Relaxed structures: KLaTi2O6

One point defect at a time was put into KLaTi2O6: O vacancy (site 2 of 3); La vacancy. The perfect cell has 40 atoms. Its lattice was held, and the atoms relaxed.

A neutral O vacancy (site 2 of 3) in KLaTi2O6 (P4/mmm), 40-atom cell, spin-polarized, relaxed in LDA (VASP):
{"group": "I4/mmm", "cell": {"a": 7.703, "c": 15.495}, "sites": [["K", "8h", 0.2459, 0.2459, 0], ["La", "8f", 0.25, 0.25, 0.25], ["O", "2a", 0, 0, 0], ["O", "4c", 0, 0.5, 0], ["O", "4d", 0, 0.5, 0.25], ["O", "4e", 0, 0, 0.2484], ["O", "16n", 0, 0.2465, 0.3697], ["O", "16n", 0, 0.2495, 0.1363], ["Ti", "4e", 0, 0, 0.12], ["Ti", "4e", 0, 0, 0.3633], ["Ti", "8g", 0, 0.5, 0.1214]]}
